Relaxed structures: TiMoS4

One point defect at a time was put into TiMoS4: S vacancy (next to 3 Ti); S interstitial. The perfect cell has 24 atoms. Its lattice was held, and the atoms relaxed.

A neutral S vacancy (next to 3 Ti) in TiMoS4 (P-6m2), 24-atom cell, relaxed in r2SCAN+D3(BJ) (VASP):
{"group": "P3m1", "cell": {"a": 6.486, "c": 12.137}, "sites": [["Mo", "1a", 0, 0, 0.002], ["Mo", "3d", 0.5, 0, 0.0021], ["S", "1a", 0, 0, 0.5688], ["S", "1b", "1/3", "2/3", 0.128], ["S", "1b", "1/3", "2/3", 0.8763], ["S", "3d", 0.0036, 0.5018, 0.374], ["S", "3d", 0.0046, 0.5023, 0.6324], ["S", "3d", 0.3329, 0.1664, 0.876], ["S", "3d", 0.3329, 0.1665, 0.1281], ["Ti", "1b", "1/3", "2/3", 0.5009], ["Ti", "3d", 0.3799, 0.1899, 0.505]]}

A neutral S interstitial in TiMoS4 (P-6m2), 24-atom cell, relaxed in r2SCAN+D3(BJ) (VASP):
25
Lattice="6.4864 0 0 -3.2432 5.6174 0 0 0 12.1375" pbc="T T T"
S -0.008 2.023 1.478
S 3.251 2.023 1.478
S -1.622 4.806 1.484
S 1.622 4.815 1.494
S 0.632 0.68 4.257
S 2.611 0.68 4.257
S 0.07 3.535 4.64
S 3.173 3.535 4.64
S 4.865 0.744 4.757
Ti -1.622 4.636 5.872
Ti -0.068 1.768 6.271
Ti 3.312 1.768 6.271
Ti 1.622 4.553 6.277
S 1.622 0.873 7.529
S -0.076 3.734 7.638
S 3.32 3.734 7.638
S 4.865 0.872 7.788
S 0.004 2.006 10.571
S 3.239 2.006 10.571
S -1.622 4.825 10.568
S 1.622 4.816 10.568
Mo 1.622 1.073 12.106
Mo 4.865 1.07 12.096
Mo 0.001 3.885 12.092
Mo 3.242 3.885 12.092

A neutral S interstitial in TiMoS4 (P-6m2), 24-atom cell, relaxed in PBE+D3(BJ) (VASP):
25
Lattice="6.4336 0 0 -3.2168 5.5717 0 0 0 11.8724" pbc="T T T"
S -0.008 2.005 1.492
S 3.225 2.005 1.492
S -1.608 4.759 1.496
S 1.608 4.771 1.51
S 0.616 0.651 4.137
S 2.6 0.651 4.137
S 0.068 3.514 4.474
S 3.149 3.514 4.474
S 4.825 0.773 4.582
Ti -1.608 4.579 5.792
Ti 1.608 4.519 6.097
Ti -0.065 1.769 6.154
Ti 3.282 1.769 6.154
S 1.608 0.869 7.428
S -0.062 3.715 7.516
S 3.279 3.715 7.516
S 4.825 0.861 7.65
S 0.003 1.985 10.299
S 3.213 1.985 10.299
S -1.608 4.784 10.293
S 1.608 4.776 10.294
Mo 1.608 1.061 11.846
Mo 4.825 1.057 11.837
Mo 0.002 3.851 11.828
Mo 3.215 3.851 11.828
